Relaxed structures: Rb4CsH5

In Rb4CsH5, every Rb atom was replaced by Na or Tl. Each began in the structure of Rb4CsH5, and the atoms and the lattice relaxed within its symmetry.

Na4CsH5 (R-3m), relaxed in PBEsol (VASP):
{"group": "R-3m", "cell": {"a": 3.573, "c": 44.872}, "sites": [["Cs", "3a", 0, 0, 0], ["H", "3b", 0, 0, 0.5], ["H", "6c", 0, 0, 0.1062], ["H", "6c", 0, 0, 0.2875], ["Na", "6c", 0, 0, 0.1969], ["Na", "6c", 0, 0, 0.4092]]}

Tl4CsH5 (R-3m), unstable to distortion according to a learned potential, relaxed in PBEsol (VASP):
{"group": "R-3m", "cell": {"a": 3.709, "c": 46.952}, "sites": [["Cs", "3a", 0, 0, 0], ["H", "3b", 0, 0, 0.5], ["H", "6c", 0, 0, 0.0832], ["H", "6c", 0, 0, 0.2915], ["Tl", "6c", 0, 0, 0.1979], ["Tl", "6c", 0, 0, 0.4035]]}
